Crystal record: Mn2Fe (C2/m)

The starting structure is a calculated one from the Alexandria database (agm003203720).

How was it computed?
We optimised the atoms and lattice with plane-wave PBEsol in our DFT code, keeping the symmetry. We then ran the hybrid HSE06 (our DFT code) on the result. For comparison we relaxed it with the machine-learned potential SevenNet-0.

Computing times, on virtual CPUs of a shared AMD EPYC server
Method | k-points | One run
PBEsol (our DFT code) | 14×14×6 | 75 s on 1 CPU
r2SCAN (VASP) | 14×14×6 | not given
HSE06 (our DFT code) | 13×13×6 | 47 s on 8 CPUs
SevenNet-0 | n/a | under 1 s on 1 CPU
PBEsol+DMFT (w2dynamics) | 14×14×6 | not given
One run is the wall time to compute the 6-atom cell from scratch, at fixed geometry with those k-points, plus any analysis of its bands, orbitals and charges, which differs between methods. DMFT's k-points and times are for primitive cells, which can have fewer atoms, and one run covers its bands and all the iterations of its loop.

The properties listed below are for a state with no moment on Fe or Mn. The formation energy's elemental references include antiferromagnetic fcc Mn. HSE06 tends to make a metal's bands too wide and its moments too large, so a GGA is often nearer to measurement. The density of states is a broadened average over interpolated bands, and can be 20% or more from the value at the Fermi level itself.

Where are the atoms?
The crystal is monoclinic (C2/m). Its primitive cell in extended XYZ format, in Å:
6
Lattice="0 -2.4383 0 -4.4532 1.2191 0.0015 1.3908 0 -5.5979" pbc="T T T"
Mn -1.892 -1.219 -5.447
Mn -1.171 0 -0.149
Mn -2.239 -1.219 -2.014
Mn -0.824 0 -3.583
Fe 0.176 -1.219 -1.713
Fe -3.238 0 -3.883

What does the calculation predict?
Property | Method and value
Formation energy (eV/atom) | PBEsol gives −0.068, SevenNet-0 gives −0.015
Volume per atom (Å³) | PBEsol gives 10.13, SevenNet-0 gives 10.70
Bulk modulus (GPa) | PBEsol gives 318, SevenNet-0 gives 288
Density of states at E_F (states/eV per atom) | PBEsol gives 1.13, HSE06 gives 0.74
Shear modulus (GPa) | PBEsol gives 173, SevenNet-0 gives 81

It has no band gap in PBEsol, and the states at the Fermi level are mainly Mn d and Fe d. It has none in HSE06 either. The force field MEAM disagrees on the volume per atom, giving 12.18 Å³. Dynamical mean-field theory (PBEsol+DMFT in w2dynamics; U = 6.6 eV and J = 0.82 eV on Fe d; U = 6 eV and J = 0.76 eV on Mn d) describes the paramagnet at 600 K. Such results depend on U and J. The paramagnet is a Fermi liquid. It has a mass enhancement of 1.5 and no large unscreened d moment.

What is known of its stability?
At 0 K, PBEsol finds no imaginary vibration at the zone centre.